Na3Li2F5 (R-3m)

The starting structure is that of NaF (Fm-3m), with 2/5 of the Na replaced by Li in one ordered arrangement.

PBEsol: plane-wave DFT (VASP), gave the structure
PET-MAD-S 1.6: machine-learned potential, relaxed for itself

Computing times, on virtual CPUs of a shared server
Method | k-points | One run
PBEsol (VASP) | 9×9×9 | 3.7 min on 1 CPU
TPSS (VASP) | 9×9×9 | 8 min on 4 CPUs
PET-MAD-S 1.6 | n/a | under 1 s on 1 CPU
One run is the wall time to compute the 10-atom cell from scratch, at fixed geometry with those k-points, plus any analysis of its bands, orbitals and charges, which differs between methods.

Band gap (eV): PBEsol gives 6.81
Formation energy (eV/atom): PBEsol gives −2.781, PET-MAD-S 1.6 gives −3.019
Volume per atom (Å³): PBEsol gives 10.60, PET-MAD-S 1.6 gives 10.50
Bulk modulus (GPa): PET-MAD-S 1.6 gives 59
Harmonic-mean electron mass (m_e): PBEsol gives 0.665

In PBEsol the gap is direct; the valence edge is mainly F p; the conduction edge is mainly Na s and F s.

At 0 K, PET-MAD-S 1.6 finds no imaginary vibration in a supercell of 40 atoms.

data_Na3Li2F5
_symmetry_space_group_name_H-M 'R-3m'
_symmetry_Int_Tables_number 166
_cell_length_a 3.094
_cell_length_b 3.094
_cell_length_c 38.366
_cell_angle_alpha 90
_cell_angle_beta 90
_cell_angle_gamma 120
loop_
_atom_site_label
_atom_site_fract_x
_atom_site_fract_y
_atom_site_fract_z
Li1 0 0 0.1014
F1 0 0 0.4057
F2 0 0 0.2029
F3 0 0 0
Na1 0 0 0.2972
Na2 0 0 0.5

Na has 6 F at 2.26 Å; Li has 6 F at 2.10 to 2.11 Å.